Relaxed structures: LiAg2

In LiAg2, every Ag atom was replaced by Cu, Zn, Cd or Au. Each began in the structure of LiAg2, and the atoms and the lattice relaxed within its symmetry.

LiAg2 (P6/mmm), unstable to distortion according to a learned potential, relaxed in PBE (GPAW):
{"group": "P6/mmm", "cell": {"a": 4.737, "c": 2.785}, "sites": [["Ag", "2d", "1/3", "2/3", 0.5], ["Li", "1a", 0, 0, 0]]}

LiAg2 (P6/mmm), unstable to distortion according to a learned potential, relaxed in r2SCAN (GPAW):
{"group": "P6/mmm", "cell": {"a": 4.699, "c": 2.755}, "sites": [["Ag", "2d", "1/3", "2/3", 0.5], ["Li", "1a", 0, 0, 0]]}

LiAg2 (P6/mmm), unstable to distortion according to a learned potential, relaxed in PBE+D3(BJ) (CP2K):
{"group": "P6/mmm", "cell": {"a": 4.644, "c": 2.731}, "sites": [["Ag", "2d", "1/3", "2/3", 0.5], ["Li", "1a", 0, 0, 0]]}

LiCu2 (P6/mmm), unstable to distortion according to a learned potential, relaxed in PBE (GPAW):
{"group": "P6/mmm", "cell": {"a": 4.253, "c": 2.477}, "sites": [["Cu", "2d", "1/3", "2/3", 0.5], ["Li", "1a", 0, 0, 0]]}

LiZn2 (P6/mmm), relaxed in PBEsol (VASP):
{"group": "P6/mmm", "cell": {"a": 4.342, "c": 2.635}, "sites": [["Li", "1a", 0, 0, 0], ["Zn", "2d", "1/3", "2/3", 0.5]]}

LiZn2 (P6/mmm), relaxed in PBE (GPAW):
{"group": "P6/mmm", "cell": {"a": 4.419, "c": 2.698}, "sites": [["Li", "1a", 0, 0, 0], ["Zn", "2d", "1/3", "2/3", 0.5]]}

LiCd2 (P6/mmm), unstable to distortion according to a learned potential, relaxed in PBE (GPAW):
{"group": "P6/mmm", "cell": {"a": 4.918, "c": 3.011}, "sites": [["Cd", "2d", "1/3", "2/3", 0.5], ["Li", "1a", 0, 0, 0]]}

LiCd2 (P6/mmm), unstable to distortion according to a learned potential, relaxed in PBE+D3(BJ) (CP2K):
{"group": "P6/mmm", "cell": {"a": 4.849, "c": 2.955}, "sites": [["Cd", "2d", "1/3", "2/3", 0.5], ["Li", "1a", 0, 0, 0]]}

LiAu2 (P6/mmm), unstable to distortion according to a learned potential, relaxed in PBE (GPAW):
{"group": "P6/mmm", "cell": {"a": 4.745, "c": 2.787}, "sites": [["Au", "2d", "1/3", "2/3", 0.5], ["Li", "1a", 0, 0, 0]]}

LiAu2 (P6/mmm), unstable to distortion according to a learned potential, relaxed in r2SCAN (GPAW):
{"group": "P6/mmm", "cell": {"a": 4.715, "c": 2.766}, "sites": [["Au", "2d", "1/3", "2/3", 0.5], ["Li", "1a", 0, 0, 0]]}

LiAu2 (P6/mmm), unstable to distortion according to a learned potential, relaxed in PBE+D3(BJ) (CP2K):
{"group": "P6/mmm", "cell": {"a": 4.651, "c": 2.732}, "sites": [["Au", "2d", "1/3", "2/3", 0.5], ["Li", "1a", 0, 0, 0]]}

LiCd2 (P6/mmm), held on the lattice of LiAg2, relaxed in PBEsol (VASP):
{"group": "P6/mmm", "cell": {"a": 4.644, "c": 2.719}, "sites": [["Cd", "2d", "1/3", "2/3", 0.5], ["Li", "1a", 0, 0, 0]]}

LiCd2 (P6/mmm), held on the lattice of LiAg2, relaxed in PBE (GPAW):
{"group": "P6/mmm", "cell": {"a": 4.737, "c": 2.785}, "sites": [["Cd", "2d", "1/3", "2/3", 0.5], ["Li", "1a", 0, 0, 0]]}

LiCd2 (P6/mmm), held on the lattice of LiAg2, relaxed in PBE+D3(BJ) (CP2K):
{"group": "P6/mmm", "cell": {"a": 4.645, "c": 2.731}, "sites": [["Cd", "2d", "1/3", "2/3", 0.5], ["Li", "1a", 0, 0, 0]]}
